HgNiAs2O7 (C2/c)

The starting structure is that of PdHgP2O7 (C2/c), with Pd replaced by Ni, and P replaced by As.

VASP relaxed the atoms and the lattice in PBE+U, with PBE PAW potentials (O, Ni_pv, As, Hg), a 520 eV cutoff, Gaussian smearing of 0.05 eV, U = 6.2 eV on Ni d and 5×5×3 k-points along the computed cell's own vectors. r2SCAN was run once at that geometry, with no U, from the same starting spins. The spins are collinear and spin–orbit coupling is left out, so no moment has an orbital part. An atom's moment is the part within a sphere round it, so the atoms' moments needn't add up to the cell's. In a test, such moments on V to Ni lay typically 0.2 to 0.4 μB from measured ordered moments. In a test, a search of spin orders like the one below ended with antiparallel spins for three in four known antiferromagnets, and with parallel ones for seven in eight ferromagnets.

Computing times, on virtual CPUs of a shared Intel Xeon server
Method | k-points | Work | Runs | Total CPU time
PBE+U (VASP) | 5×5×3 | 1 cell of 22 atoms, relaxed | 3 | 14 h
r2SCAN (VASP) | 5×5×3 | 1 cell of 22 atoms, fixed geometry | 1 | 2.2 h
A total includes any relaxation, mostly from another method's geometry, and further runs for band edges, spin states, other properties or references, whose cells and meshes can differ.

The PBE+U formation energy is against the pure elements, each relaxed by the same method but with no U on Ni. It includes the fitted corrections of Wang et al. (2021) that the Materials Project uses: −0.687 eV for each O and −2.541 eV for each Ni. In a test on known compounds, such values lay typically 0.05 eV per atom from measured enthalpies, and over 0.18 in one case of ten. It doesn't show whether the crystal is stable against other compounds.

Net spin moment of the 22-atom cell: PBE+U gives 4.00 μB, r2SCAN gives 3.99 μB
Formation energy: PBE+U gives −1.395 eV/atom
Volume: PBE+U gives 15.06 Å³ per atom

In PBE+U the state given has parallel spins, and a gap at the computed k-points. Its spins started with sizes of 3 μB on Ni. The crystal was first relaxed from a start with parallel spins, and one other pattern of signs was then tried at that geometry. The first state is the one given. The other had antiparallel spins that cancel, and lay within 1 meV per atom of Ni of it, above or below. So small a difference leaves the true order open. The relaxation kept the symmetry of the atoms and their starting spins. Any distortions of under 0.02 Å were then averaged out.

The crystal is monoclinic, C2/c (No. 15), with a = 15.149 Å, b = 4.903 Å, c = 9.040 Å, β = 99.4°. These and the sites are of the conventional cell, and the computed one has 22 atoms.

Element | Site | Position | Spin moment in PBE+U (μB) | Spin moment in r2SCAN (μB)
O | 8f | 0.1007, 0.1868, 0.4208 | 0.02 | 0.06
O | 4e | 0, 0.6110, 1/4 | 0.01 | 0.00
O | 8f | 0.3116, 0.1205, 0.2116 | 0.01 | 0.01
O | 8f | 0.0968, 0.2379, 0.1031 | 0.02 | 0.04
Ni | 4a | 0, 0, 0 | 1.81 | 1.71
As | 8f | 0.1007, 0.3958, 0.2717 | 0.01 | 0.01
Hg | 4c | 1/4, 1/4, 0 | 0.00 | 0.00